Relaxed structures: PbSnBi2

In PbSnBi2, every Bi atom was replaced by P or As. Each began in the structure of PbSnBi2, and the atoms and the lattice relaxed within its symmetry.

PbSnBi2 (R3m), unstable to distortion according to a learned potential, relaxed in PBE (VASP):
{"group": "R3m", "cell": {"a": 4.679, "c": 28.616}, "sites": [["Bi", "3a", 0, 0, 0.3695], ["Bi", "3a", 0, 0, 0.8872], ["Pb", "3a", 0, 0, 0.5031], ["Sn", "3a", 0, 0, 0.9901]]}

PbSnP2 (R3m), unstable to distortion according to a learned potential, relaxed in PBE (VASP):
{"group": "R3m", "cell": {"a": 4.064, "c": 27.634}, "sites": [["P", "3a", 0, 0, 0.1056], ["P", "3a", 0, 0, 0.6414], ["Pb", "3a", 0, 0, 0.4883], ["Sn", "3a", 0, 0, 0.0147]]}

PbSnAs2 (R3m), unstable to distortion according to a learned potential, relaxed in PBE (VASP):
{"group": "R3m", "cell": {"a": 4.222, "c": 27.917}, "sites": [["As", "3a", 0, 0, 0.3621], ["As", "3a", 0, 0, 0.8923], ["Pb", "3a", 0, 0, 0.5093], ["Sn", "3a", 0, 0, 0.9863]]}
